Relaxed structures: Au5Ag

Films of Au5Ag with (110) faces were cut to different thicknesses. Each has the bulk's composition, and bare surfaces. Indices refer to the conventional cell of the ordered crystal (C2/m). On the cubic axes of the simpler crystal in which Ag and Au aren't told apart, (110) is of the type {210}. The in-plane lattice was held at the bulk's, and all atoms relaxed.

Au5Ag (C2/m), relaxed in PBEsol:
{"group": "C2/m", "cell": {"a": 9.545, "b": 2.892, "c": 8.14, "beta": 115.26}, "sites": [["Ag", "2b", 0, 0.5, 0], ["Au", "2d", 0, 0.5, 0.5], ["Au", "4i", 0.165, 0, 0.3322], ["Au", "4i", 0.1679, 0, 0.8341]]}

The (110) surface of Au5Ag (C2/m), 5.4 Å film, relaxed in PBEsol:
12
Lattice="4.9865 -0.0113 0 -1.6456 7.4348 0 0 0 17.541" pbc="T T F"
Au 3.724 4.991 6.71
Au 2.041 1.338 6.763
Ag 4.611 0.142 7.349
Au 1.306 3.891 7.317
Au 0.535 6.447 8.135
Au 3.889 2.716 8.194
Au 2.793 5.432 9.347
Au 1.161 1.712 9.406
Ag 3.717 0.571 10.192
Au 0.39 4.268 10.224
Au 2.959 3.157 10.831
Au -0.345 6.821 10.778

The (110) surface of Au5Ag (C2/m), 8.2 Å film, relaxed in PBEsol:
18
Lattice="4.9865 -0.0113 0 -1.6456 7.4348 0 0 0 20.2601" pbc="T T F"
Au 2.061 1.324 6.703
Au 3.746 4.981 6.663
Ag 4.583 0.149 7.313
Au 1.288 3.905 7.304
Au 0.474 6.475 8.222
Au 3.83 2.741 8.255
Au 1.23 1.676 9.29
Au 2.883 5.399 9.261
Ag 3.753 0.54 10.13
Au 0.437 4.263 10.13
Au 2.977 3.117 10.999
Au -0.357 6.851 10.97
Au 0.399 2.052 12.038
Au 2.03 5.774 12.005
Ag 2.923 0.932 12.947
Au -0.415 4.622 12.956
Au 2.114 3.534 13.597
Au -1.188 7.202 13.557

The (110) surface of Au5Ag (C2/m), 10.9 Å film, relaxed in PBEsol:
24
Lattice="4.9865 -0.0113 0 -1.6456 7.4348 0 0 0 22.9791" pbc="T T F"
Au 2.093 1.323 6.691
Au 3.778 4.975 6.656
Ag 4.604 0.146 7.292
Au 1.313 3.901 7.292
Au 0.494 6.474 8.227
Au 3.855 2.737 8.251
Au 2.905 5.394 9.245
Au 1.257 1.664 9.271
Ag 3.748 0.542 10.1
Au 0.427 4.274 10.105
Au 2.949 3.132 11.033
Au -0.383 6.866 11.02
Au 2.089 5.752 11.946
Au 0.433 2.029 11.959
Ag 2.935 0.907 12.879
Au -0.377 4.621 12.874
Au 2.133 3.49 13.735
Au -1.206 7.231 13.708
Au 1.182 6.147 14.728
Au -0.443 2.42 14.752
Ag 2.079 1.303 15.688
Au 3.724 4.982 15.687
Au 4.59 0.126 16.288
Au 1.259 3.908 16.324
